Relaxed structures: Ti3VC2N2

In Ti3VC2N2, every V atom was replaced by Nb or Mo. Each began in the structure of Ti3VC2N2, and the atoms and the lattice relaxed within its symmetry.

Ti3VC2N2 (P4mm), relaxed in PBEsol (our DFT code):
{"group": "P4mm", "cell": {"a": 2.971, "c": 8.436}, "sites": [["C", "1a", 0, 0, 0.2498], ["C", "1b", 0.5, 0.5, 0.4975], ["N", "1a", 0, 0, 0.7522], ["N", "1b", 0.5, 0.5, 0.9995], ["Ti", "1a", 0, 0, 0.0065], ["Ti", "1a", 0, 0, 0.4963], ["Ti", "1b", 0.5, 0.5, 0.7443], ["V", "1b", 0.5, 0.5, 0.2539]]}

Ti3VC2N2 (P4mm), relaxed in optB86b-vdW (VASP):
{"group": "P4mm", "cell": {"a": 2.991, "c": 8.496}, "sites": [["C", "1a", 0, 0, 0.2497], ["C", "1b", 0.5, 0.5, 0.4979], ["N", "1a", 0, 0, 0.7522], ["N", "1b", 0.5, 0.5, 0.9992], ["Ti", "1a", 0, 0, 0.0071], ["Ti", "1a", 0, 0, 0.4959], ["Ti", "1b", 0.5, 0.5, 0.7438], ["V", "1b", 0.5, 0.5, 0.2542]]}

Ti3VC2N2 (P4mm), relaxed in SCAN (VASP):
{"group": "P4mm", "cell": {"a": 2.988, "c": 8.51}, "sites": [["C", "1a", 0, 0, 0.2498], ["C", "1b", 0.5, 0.5, 0.4981], ["N", "1a", 0, 0, 0.7522], ["N", "1b", 0.5, 0.5, 0.9992], ["Ti", "1a", 0, 0, 0.0092], ["Ti", "1a", 0, 0, 0.4946], ["Ti", "1b", 0.5, 0.5, 0.7414], ["V", "1b", 0.5, 0.5, 0.2554]]}

Ti3NbC2N2 (P4mm), relaxed in PBEsol (our DFT code):
{"group": "P4mm", "cell": {"a": 3.043, "c": 8.574}, "sites": [["C", "1a", 0, 0, 0.2487], ["C", "1b", 0.5, 0.5, 0.5056], ["N", "1a", 0, 0, 0.752], ["N", "1b", 0.5, 0.5, 0.9929], ["Nb", "1b", 0.5, 0.5, 0.2523], ["Ti", "1a", 0, 0, 0.5046], ["Ti", "1a", 0, 0, 0.9964], ["Ti", "1b", 0.5, 0.5, 0.7475]]}

Ti3NbC2N2 (P4mm), relaxed in optB86b-vdW (VASP):
{"group": "P4mm", "cell": {"a": 3.067, "c": 8.639}, "sites": [["C", "1a", 0, 0, 0.2485], ["C", "1b", 0.5, 0.5, 0.5064], ["N", "1a", 0, 0, 0.7522], ["N", "1b", 0.5, 0.5, 0.9919], ["Nb", "1b", 0.5, 0.5, 0.253], ["Ti", "1a", 0, 0, 0.5045], ["Ti", "1a", 0, 0, 0.9966], ["Ti", "1b", 0.5, 0.5, 0.7469]]}

Ti3NbC2N2 (P4mm), relaxed in SCAN (VASP):
{"group": "P4mm", "cell": {"a": 3.063, "c": 8.632}, "sites": [["C", "1a", 0, 0, 0.2484], ["C", "1b", 0.5, 0.5, 0.5059], ["N", "1a", 0, 0, 0.7524], ["N", "1b", 0.5, 0.5, 0.9923], ["Nb", "1b", 0.5, 0.5, 0.2536], ["Ti", "1a", 0, 0, 0.5035], ["Ti", "1a", 0, 0, 0.998], ["Ti", "1b", 0.5, 0.5, 0.7459]]}

Ti3MoC2N2 (P4mm), relaxed in PBEsol (our DFT code):
{"group": "P4mm", "cell": {"a": 3.011, "c": 8.521}, "sites": [["C", "1a", 0, 0, 0.25], ["C", "1b", 0.5, 0.5, 0.5026], ["Mo", "1b", 0.5, 0.5, 0.2548], ["N", "1a", 0, 0, 0.7514], ["N", "1b", 0.5, 0.5, 0.9931], ["Ti", "1a", 0, 0, 0.5018], ["Ti", "1a", 0, 0, 0.9997], ["Ti", "1b", 0.5, 0.5, 0.7466]]}

Ti3MoC2N2 (P4mm), relaxed in optB86b-vdW (VASP):
{"group": "P4mm", "cell": {"a": 3.029, "c": 8.578}, "sites": [["C", "1a", 0, 0, 0.2499], ["C", "1b", 0.5, 0.5, 0.5027], ["Mo", "1b", 0.5, 0.5, 0.2553], ["N", "1a", 0, 0, 0.7514], ["N", "1b", 0.5, 0.5, 0.9931], ["Ti", "1a", 0, 0, 0], ["Ti", "1a", 0, 0, 0.5015], ["Ti", "1b", 0.5, 0.5, 0.7461]]}

Ti3MoC2N2 (P4mm), relaxed in SCAN (VASP):
{"group": "P4mm", "cell": {"a": 3.029, "c": 8.594}, "sites": [["C", "1a", 0, 0, 0.2494], ["C", "1b", 0.5, 0.5, 0.5039], ["Mo", "1b", 0.5, 0.5, 0.2571], ["N", "1a", 0, 0, 0.7516], ["N", "1b", 0.5, 0.5, 0.992], ["Ti", "1a", 0, 0, 0.0014], ["Ti", "1a", 0, 0, 0.4999], ["Ti", "1b", 0.5, 0.5, 0.7448]]}

Ti3NbC2N2 (P4mm), held on the lattice of Ti3VC2N2, relaxed in r2SCAN (our DFT code):
{"group": "P4mm", "cell": {"a": 2.991, "c": 8.508}, "sites": [["C", "1a", 0, 0, 0.2482], ["C", "1b", 0.5, 0.5, 0.506], ["N", "1a", 0, 0, 0.7523], ["N", "1b", 0.5, 0.5, 0.9925], ["Nb", "1b", 0.5, 0.5, 0.2527], ["Ti", "1a", 0, 0, 0.5043], ["Ti", "1a", 0, 0, 0.9969], ["Ti", "1b", 0.5, 0.5, 0.747]]}

Ti3NbC2N2 (P4mm), held on the lattice of Ti3VC2N2, relaxed in PBEsol (our DFT code):
{"group": "P4mm", "cell": {"a": 2.971, "c": 8.436}, "sites": [["C", "1a", 0, 0, 0.2488], ["C", "1b", 0.5, 0.5, 0.5057], ["N", "1a", 0, 0, 0.7518], ["N", "1b", 0.5, 0.5, 0.9928], ["Nb", "1b", 0.5, 0.5, 0.2516], ["Ti", "1a", 0, 0, 0.5046], ["Ti", "1a", 0, 0, 0.9965], ["Ti", "1b", 0.5, 0.5, 0.7481]]}

Ti3NbC2N2 (P4mm), held on the lattice of Ti3VC2N2, relaxed in optB86b-vdW (VASP):
{"group": "P4mm", "cell": {"a": 2.991, "c": 8.496}, "sites": [["C", "1a", 0, 0, 0.2487], ["C", "1b", 0.5, 0.5, 0.5065], ["N", "1a", 0, 0, 0.752], ["N", "1b", 0.5, 0.5, 0.9919], ["Nb", "1b", 0.5, 0.5, 0.2522], ["Ti", "1a", 0, 0, 0.5046], ["Ti", "1a", 0, 0, 0.9966], ["Ti", "1b", 0.5, 0.5, 0.7476]]}

Ti3NbC2N2 (P4mm), held on the lattice of Ti3VC2N2, relaxed in SCAN (VASP):
{"group": "P4mm", "cell": {"a": 2.989, "c": 8.509}, "sites": [["C", "1a", 0, 0, 0.2481], ["C", "1b", 0.5, 0.5, 0.5058], ["N", "1a", 0, 0, 0.7522], ["N", "1b", 0.5, 0.5, 0.9923], ["Nb", "1b", 0.5, 0.5, 0.2522], ["Ti", "1a", 0, 0, 0.5028], ["Ti", "1a", 0, 0, 0.9989], ["Ti", "1b", 0.5, 0.5, 0.7476]]}
